Computed properties of U3Ru2RhSn3 (P-6)

U3Ru2RhSn3 was built from URuSn (P-62m) by replacing 33.3% of the Ru by Rh in an ordered pattern.

Our DFT code relaxed the cell in PBEsol, with our DFT code's soft PAW datasets, plane waves to 420 eV, Gaussian smearing of 0.1 eV. That geometry also served for PBEsol+SOC (VASP).

Computing times, on virtual CPUs of a shared AMD EPYC server
Method | k-points | One run
PBEsol (our DFT code) | 5×5×8 | 2.1 min on 2 CPUs
PBEsol+SOC (VASP) | 5×5×8 | not given
r2SCAN (our DFT code) | 5×5×8 | 2.3 min on 4 CPUs
OFR2 (VASP) | 5×5×8 | not given
One run is the wall time to compute the 9-atom cell from scratch, at fixed geometry with those k-points, plus any analysis of its bands, orbitals and charges, which differs between methods.

In compounds of U, Np and Pu the orbital moment opposes the spin and is usually the larger, so a spin moment doesn't compare with a measured moment. Several 5f metals to which DFT gives moments, such as δ-Pu and UAl2, really have no magnetic order. Spin-orbit coupling is strong in a 5f shell, and a method leaves it out unless its name or settings say otherwise. PBEsol: Without a Hubbard U, the 5f levels lie too near the Fermi level, and PBEsol's volumes for magnetic 5f compounds are typically 4 to 5% below the measured ones. PBEsol+SOC: Without a Hubbard U, the 5f levels lie too near the Fermi level. Bulk U3Ru2RhSn3 was computed with parallel spins. At its relaxed geometry under PBEsol, the lower of two antiparallel starts ends about 35 meV per magnetic atom higher, and no other order was tried.

The crystal is hexagonal (P-6). Its primitive cell in extended XYZ format, in Å:
9
Lattice="7.1985 0 0 -3.5992 6.2341 0 0 0 4.0125" pbc="T T T"
Rh 0 4.156 4.012
Ru 3.599 2.078 0
Ru 0 0 2.006
Sn -2.677 4.664 4.012
Sn 0.898 1.583 4.012
Sn 1.779 6.22 4.012
U 5.668 2.561 2.006
U 2.147 3.628 2.006
U 2.983 0.045 2.006

At 0 K, the machine-learned potential PET-OMat-S finds no imaginary vibration in a supercell of 18 atoms.

Property | PBEsol | PBEsol+SOC
Formation energy (eV/atom) | −0.244 | n/a
Spin moment per atom (μB) | 0.53 | 0.45
Volume per atom (Å³) | 20.01 | n/a

It has no band gap in PBEsol, and the states at the Fermi level are mainly U f. The hybrid HSE06 in our DFT code has no result, as its electronic state failed the program's own checks.